Relaxed structures: SrPtGe

In SrPtGe, every Ge atom was replaced by Ga or Sn. Each began in the structure of SrPtGe, and the atoms and the lattice relaxed within its symmetry.

SrPtGe (P213), relaxed in r2SCAN (VASP):
{"group": "P2_13", "cell": {"a": 6.629}, "sites": [["Ge", "4a", 0.0851, 0.5851, 0.9149], ["Pt", "4a", 0.1664, 0.3336, 0.6664], ["Sr", "4a", 0.1178, 0.1178, 0.1178]]}

SrPtGe (P213), relaxed in PBEsol (VASP):
{"group": "P2_13", "cell": {"a": 6.589}, "sites": [["Ge", "4a", 0.0842, 0.5842, 0.9158], ["Pt", "4a", 0.1679, 0.3321, 0.6679], ["Sr", "4a", 0.1173, 0.1173, 0.1173]]}

SrPtGe (P213), relaxed in AM05 (Quantum ESPRESSO):
{"group": "P2_13", "cell": {"a": 6.584}, "sites": [["Ge", "4a", 0.0845, 0.5845, 0.9155], ["Pt", "4a", 0.1671, 0.3329, 0.6671], ["Sr", "4a", 0.118, 0.118, 0.118]]}

SrPtGe (P213), relaxed in r2SCAN+rVV10 (VASP):
{"group": "P2_13", "cell": {"a": 6.608}, "sites": [["Ge", "4a", 0.0847, 0.5847, 0.9153], ["Pt", "4a", 0.1669, 0.3331, 0.6669], ["Sr", "4a", 0.118, 0.118, 0.118]]}

SrPtGe (P213), relaxed in LDA (SIESTA):
{"group": "P2_13", "cell": {"a": 6.523}, "sites": [["Ge", "4a", 0.0821, 0.5821, 0.9179], ["Pt", "4a", 0.172, 0.328, 0.672], ["Sr", "4a", 0.1168, 0.1168, 0.1168]]}

SrPtGa (P213), relaxed in PBEsol (VASP):
{"group": "P2_13", "cell": {"a": 6.666}, "sites": [["Ga", "4a", 0.0938, 0.5938, 0.9062], ["Pt", "4a", 0.1773, 0.3227, 0.6773], ["Sr", "4a", 0.0946, 0.0946, 0.0946]]}

SrPtSn (P213), relaxed in PBEsol (VASP):
{"group": "P2_13", "cell": {"a": 6.94}, "sites": [["Pt", "4a", 0.1846, 0.3154, 0.6846], ["Sn", "4a", 0.0771, 0.5771, 0.9229], ["Sr", "4a", 0.0863, 0.0863, 0.0863]]}

SrPtSn (P213), relaxed in AM05 (Quantum ESPRESSO):
{"group": "P2_13", "cell": {"a": 6.946}, "sites": [["Pt", "4a", 0.184, 0.316, 0.684], ["Sn", "4a", 0.0777, 0.5777, 0.9223], ["Sr", "4a", 0.0863, 0.0863, 0.0863]]}

SrPtSn (P213), relaxed in r2SCAN+rVV10 (VASP):
{"group": "P2_13", "cell": {"a": 6.956}, "sites": [["Pt", "4a", 0.1823, 0.3177, 0.6823], ["Sn", "4a", 0.0796, 0.5796, 0.9204], ["Sr", "4a", 0.0913, 0.0913, 0.0913]]}

SrPtSn (P213), relaxed in LDA (SIESTA):
{"group": "P2_13", "cell": {"a": 6.863}, "sites": [["Pt", "4a", 0.1896, 0.3104, 0.6896], ["Sn", "4a", 0.0707, 0.5707, 0.9293], ["Sr", "4a", 0.0794, 0.0794, 0.0794]]}

SrPtSn (P213), held on the lattice of SrPtGe, relaxed in r2SCAN (VASP):
{"group": "P2_13", "cell": {"a": 6.629}, "sites": [["Pt", "4a", 0.1938, 0.3062, 0.6938], ["Sn", "4a", 0.0761, 0.5761, 0.9239], ["Sr", "4a", 0.1054, 0.1054, 0.1054]]}

SrPtSn (P213), held on the lattice of SrPtGe, relaxed in PBEsol (VASP):
{"group": "P2_13", "cell": {"a": 6.589}, "sites": [["Pt", "4a", 0.1969, 0.3031, 0.6969], ["Sn", "4a", 0.0756, 0.5756, 0.9244], ["Sr", "4a", 0.1057, 0.1057, 0.1057]]}
